Orthorhombic Si5Ge2CSn2 from first principles

This crystal was modelled from Si5Ge3Sn2 (Imm2; itself made from Ge by substitution) by replacing 33.3% of the Ge by C in an ordered pattern.

PBEsol: plane-wave DFT, gave the structure
PET-MAD-S 1.6: machine-learned potential, relaxed for itself

Computing times, on virtual CPUs of a shared Intel Xeon (Granite Rapids) server
Method | k-points | One run
PBEsol | 8×8×8 | 3.8 min on 1 CPU
r2SCAN | 8×8×8 | 5.5 min on 1 CPU
PET-MAD-S 1.6 | n/a | under 1 s on 1 CPU
One run is the wall time to compute the 10-atom cell from scratch, at fixed geometry with those k-points, plus any analysis of its bands, orbitals and charges, which differs between methods.

The density of states is a broadened average over interpolated bands, and can be 20% or more from the value at the Fermi level itself. The formation energy's elemental references include diamond-cubic C.

Property | PBEsol | PET-MAD-S 1.6
Formation energy (eV/atom) | 0.305 | 0.309
Volume per atom (Å³) | 20.79 | 20.90
Bulk modulus (GPa) | n/a | 82
Density of states within 0.4 eV of E_F (states/eV per atom) | 0.15 | n/a

It has no band gap in PBEsol, and the states at the Fermi level are mainly Si p and Sn p. The tight-binding model GFN1-xTB has no result, as it relaxes the crystal to another structure.

At 0 K, PET-MAD-S 1.6 finds no imaginary vibration at the zone centre. In PBEsol it is unstable against its elements.

data_Si5Ge2CSn2
_symmetry_space_group_name_H-M 'Imm2'
_symmetry_Int_Tables_number 44
_cell_length_a 3.856
_cell_length_b 3.866
_cell_length_c 27.886
_cell_angle_alpha 90
_cell_angle_beta 90
_cell_angle_gamma 90
loop_
_atom_site_label
_atom_site_fract_x
_atom_site_fract_y
_atom_site_fract_z
Si1 0 0 0.0158
Si2 0 0.5 0.1484
Si3 0 0 0.8008
Si4 0 0.5 0.3495
Si5 0 0 0.3973
C1 0.5 0 0.0453
Ge1 0 0 0.1975
Ge2 0.5 0 0.2507
Sn1 0 0 0.5889
Sn2 0.5 0 0.4559